Relaxed structures: La6PS5

Films of La6PS5 with (010) faces were cut to different thicknesses. Each has the bulk's composition, and bare surfaces. Indices refer to the conventional cell of the ordered crystal (C2/m). On the cubic axes of the simpler crystal in which P and S aren't told apart, (010) is of the type {110}. The in-plane lattice was held at the bulk's, and all atoms relaxed.

The (010) surface of La6PS5 (C2/m), 6.2 Å film, relaxed in r2SCAN:
12
Lattice="7.2402 0.0012 0 -2.4243 6.835 0 0 0 17.1405" pbc="T T F"
S 0 0 6.481
S 2.408 3.418 6.48
La 4.822 1.707 6.672
La -0.006 5.129 6.672
S 3.62 0.001 8.57
La 1.201 1.711 8.57
P -1.212 3.418 8.57
La 3.615 5.125 8.57
La 4.822 1.707 10.469
La -0.006 5.129 10.469
S 0 0 10.66
S 2.408 3.418 10.66

The (010) surface of La6PS5 (C2/m), 6.2 Å film, relaxed in PBEsol:
12
Lattice="7.1364 0.0001 0 -2.3906 6.7381 0 0 0 17.1405" pbc="T T F"
S 0 0 6.501
S 2.373 3.369 6.501
La 4.745 1.671 6.686
La 0.001 5.067 6.686
S 3.568 0 8.57
La 1.191 1.681 8.57
P -1.195 3.369 8.57
La 3.555 5.057 8.57
La 4.745 1.671 10.454
La 0.001 5.067 10.454
S 0 0 10.639
S 2.373 3.369 10.64

The (010) surface of La6PS5 (C2/m), 12.4 Å film, relaxed in r2SCAN:
24
Lattice="7.2402 0.0012 0 -2.4243 6.835 0 0 0 23.3396" pbc="T T F"
S 0 0 6.435
S 2.408 3.418 6.437
La 4.818 1.7 6.632
La -0.002 5.136 6.632
S 3.62 0.001 8.54
La 1.192 1.717 8.476
P -1.212 3.418 8.509
La 3.624 5.119 8.476
S 0 0 10.62
La 4.831 1.722 10.579
S 2.408 3.418 10.616
La -0.015 5.114 10.579
S 3.62 0.001 12.724
S -1.212 3.418 12.72
La 1.197 1.697 12.761
La 3.619 5.139 12.761
P 0 0 14.831
S 2.408 3.418 14.8
La 4.836 1.701 14.864
La -0.02 5.135 14.864
La 1.21 1.719 16.708
La 3.606 5.118 16.708
S 3.62 0.001 16.903
S -1.212 3.418 16.905

The (010) surface of La6PS5 (C2/m), 12.4 Å film, relaxed in PBEsol:
24
Lattice="7.1364 0.0001 0 -2.3906 6.7381 0 0 0 23.3396" pbc="T T F"
S 0 0 6.506
S 2.373 3.369 6.509
La 4.742 1.667 6.697
La 0.004 5.071 6.697
La 1.183 1.686 8.538
La 3.562 5.052 8.538
S 3.568 0 8.587
P -1.195 3.369 8.553
S 0 0 10.638
La 4.756 1.688 10.61
S 2.373 3.369 10.628
La -0.01 5.05 10.61
S 3.568 0 12.712
La 1.185 1.681 12.729
S -1.195 3.369 12.701
La 3.561 5.057 12.729
P 0 0 14.786
La 4.758 1.683 14.802
S 2.373 3.369 14.753
La -0.012 5.055 14.802
La 1.199 1.702 16.643
La 3.547 5.036 16.643
S 3.568 0 16.831
S -1.195 3.369 16.833

The (010) surface of La6PS5 (C2/m), 18.6 Å film, relaxed in r2SCAN:
36
Lattice="7.2402 0.0012 0 -2.4243 6.835 0 0 0 29.5386" pbc="T T F"
S 0 0 6.385
S 2.408 3.418 6.388
La 4.818 1.7 6.589
La -0.002 5.136 6.589
La 1.193 1.716 8.43
La 3.623 5.121 8.43
S 3.62 0.001 8.494
P -1.212 3.418 8.461
La 4.83 1.721 10.531
La -0.014 5.115 10.531
S 0 0 10.576
S 2.408 3.418 10.573
S 3.62 0.001 12.675
La 1.195 1.696 12.711
S -1.212 3.418 12.669
La 3.621 5.141 12.711
P 0 0 14.769
La 4.847 1.696 14.769
S 2.408 3.418 14.769
La -0.031 5.141 14.769
La 1.195 1.696 16.827
La 3.621 5.141 16.827
S 3.62 0.001 16.864
S -1.212 3.418 16.87
S 0 0 18.963
La 4.83 1.721 19.008
S 2.408 3.418 18.966
La -0.014 5.115 19.008
S 3.62 0.001 21.045
La 1.193 1.716 21.108
P -1.212 3.418 21.077
La 3.623 5.121 21.108
La 4.818 1.7 22.95
La -0.002 5.136 22.95
S 0 0 23.153
S 2.408 3.418 23.151

The (010) surface of La6PS5 (C2/m), 18.6 Å film, relaxed in PBEsol:
36
Lattice="7.1364 0.0001 0 -2.3906 6.7381 0 0 0 29.5386" pbc="T T F"
S 0 0 6.503
S 2.373 3.369 6.506
La 4.741 1.665 6.701
La 0.005 5.073 6.701
La 1.185 1.684 8.537
La 3.561 5.055 8.537
S 3.568 0 8.587
P -1.195 3.369 8.551
S 0 0 10.639
La 4.755 1.686 10.609
S 2.373 3.369 10.631
La -0.009 5.052 10.609
S 3.568 0 12.712
La 1.183 1.678 12.727
S -1.195 3.369 12.7
La 3.563 5.06 12.727
P 0 0 14.769
La 4.766 1.678 14.769
S 2.373 3.369 14.769
La -0.02 5.06 14.769
S 3.568 0 16.826
La 1.183 1.678 16.812
S -1.195 3.369 16.839
La 3.563 5.06 16.812
S 0 0 18.899
La 4.755 1.686 18.929
S 2.373 3.369 18.908
La -0.009 5.052 18.929
S 3.568 0 20.951
La 1.185 1.684 21.002
P -1.195 3.369 20.988
La 3.561 5.055 21.002
La 4.741 1.665 22.837
La 0.005 5.073 22.837
S 0 0 23.036
S 2.373 3.369 23.033
